Relaxed structures: BaAgZn6

In BaAgZn6, every Zn atom was replaced by Al, In or Sn. Each began in the structure of BaAgZn6, and the atoms and the lattice relaxed within its symmetry.

BaAgZn6 (P4/mmm), unstable to distortion according to a learned potential, relaxed in r2SCAN (VASP):
{"group": "P4/mmm", "cell": {"a": 4.527, "c": 8.018}, "sites": [["Ag", "1b", 0, 0, 0.5], ["Ba", "1a", 0, 0, 0], ["Zn", "2h", 0.5, 0.5, 0.1706], ["Zn", "4i", 0, 0.5, 0.3322]]}

BaAgZn6 (P4/mmm), unstable to distortion according to a learned potential, relaxed in SOGGA (VASP):
{"group": "P4/mmm", "cell": {"a": 4.451, "c": 7.919}, "sites": [["Ag", "1b", 0, 0, 0.5], ["Ba", "1a", 0, 0, 0], ["Zn", "2h", 0.5, 0.5, 0.1663], ["Zn", "4i", 0, 0.5, 0.3305]]}

BaAgZn6 (P4/mmm), unstable to distortion according to a learned potential, relaxed in WC (SIESTA):
{"group": "P4/mmm", "cell": {"a": 4.39, "c": 8.067}, "sites": [["Ag", "1b", 0, 0, 0.5], ["Ba", "1a", 0, 0, 0], ["Zn", "2h", 0.5, 0.5, 0.164], ["Zn", "4i", 0, 0.5, 0.3307]]}

BaAgAl6 (P4/mmm), relaxed in PBEsol (VASP):
{"group": "P4/mmm", "cell": {"a": 4.5, "c": 8.325}, "sites": [["Ag", "1b", 0, 0, 0.5], ["Al", "2h", 0.5, 0.5, 0.1564], ["Al", "4i", 0, 0.5, 0.3319], ["Ba", "1a", 0, 0, 0]]}

BaAgAl6 (P4/mmm), relaxed in SOGGA (VASP):
{"group": "P4/mmm", "cell": {"a": 4.475, "c": 8.328}, "sites": [["Ag", "1b", 0, 0, 0.5], ["Al", "2h", 0.5, 0.5, 0.1556], ["Al", "4i", 0, 0.5, 0.3317], ["Ba", "1a", 0, 0, 0]]}

BaAgAl6 (P4/mmm), relaxed in WC (SIESTA):
{"group": "P4/mmm", "cell": {"a": 4.527, "c": 8.326}, "sites": [["Ag", "1b", 0, 0, 0.5], ["Al", "2h", 0.5, 0.5, 0.1567], ["Al", "4i", 0, 0.5, 0.3314], ["Ba", "1a", 0, 0, 0]]}

BaAgIn6 (P4/mmm), relaxed in SOGGA (VASP):
{"group": "P4/mmm", "cell": {"a": 4.893, "c": 8.837}, "sites": [["Ag", "1b", 0, 0, 0.5], ["Ba", "1a", 0, 0, 0], ["In", "2h", 0.5, 0.5, 0.1551], ["In", "4i", 0, 0.5, 0.3324]]}

BaAgIn6 (P4/mmm), relaxed in WC (SIESTA):
{"group": "P4/mmm", "cell": {"a": 4.959, "c": 8.881}, "sites": [["Ag", "1b", 0, 0, 0.5], ["Ba", "1a", 0, 0, 0], ["In", "2h", 0.5, 0.5, 0.1561], ["In", "4i", 0, 0.5, 0.3322]]}

BaAgSn6 (P4/mmm), relaxed in PBEsol (VASP):
{"group": "P4/mmm", "cell": {"a": 4.783, "c": 10.276}, "sites": [["Ag", "1b", 0, 0, 0.5], ["Ba", "1a", 0, 0, 0], ["Sn", "2h", 0.5, 0.5, 0.1487], ["Sn", "4i", 0, 0.5, 0.3343]]}

BaAgSn6 (P4/mmm), relaxed in SOGGA (VASP):
{"group": "P4/mmm", "cell": {"a": 4.752, "c": 10.229}, "sites": [["Ag", "1b", 0, 0, 0.5], ["Ba", "1a", 0, 0, 0], ["Sn", "2h", 0.5, 0.5, 0.1478], ["Sn", "4i", 0, 0.5, 0.3342]]}

BaAgSn6 (P4/mmm), relaxed in WC (SIESTA):
{"group": "P4/mmm", "cell": {"a": 4.829, "c": 10.293}, "sites": [["Ag", "1b", 0, 0, 0.5], ["Ba", "1a", 0, 0, 0], ["Sn", "2h", 0.5, 0.5, 0.1487], ["Sn", "4i", 0, 0.5, 0.3346]]}

BaAgAl6 (P4/mmm), held on the lattice of BaAgZn6, relaxed in r2SCAN (VASP):
{"group": "P4/mmm", "cell": {"a": 4.527, "c": 8.02}, "sites": [["Ag", "1b", 0, 0, 0.5], ["Al", "2h", 0.5, 0.5, 0.159], ["Al", "4i", 0, 0.5, 0.3314], ["Ba", "1a", 0, 0, 0]]}

BaAgAl6 (P4/mmm), held on the lattice of BaAgZn6, relaxed in PBEsol (VASP):
{"group": "P4/mmm", "cell": {"a": 4.482, "c": 7.926}, "sites": [["Ag", "1b", 0, 0, 0.5], ["Al", "2h", 0.5, 0.5, 0.1577], ["Al", "4i", 0, 0.5, 0.33], ["Ba", "1a", 0, 0, 0]]}

BaAgAl6 (P4/mmm), held on the lattice of BaAgZn6, relaxed in SOGGA (VASP):
{"group": "P4/mmm", "cell": {"a": 4.451, "c": 7.919}, "sites": [["Ag", "1b", 0, 0, 0.5], ["Al", "2h", 0.5, 0.5, 0.157], ["Al", "4i", 0, 0.5, 0.3298], ["Ba", "1a", 0, 0, 0]]}

BaAgAl6 (P4/mmm), held on the lattice of BaAgZn6, relaxed in WC (SIESTA):
{"group": "P4/mmm", "cell": {"a": 4.39, "c": 8.068}, "sites": [["Ag", "1b", 0, 0, 0.5], ["Al", "2h", 0.5, 0.5, 0.1548], ["Al", "4i", 0, 0.5, 0.3291], ["Ba", "1a", 0, 0, 0]]}
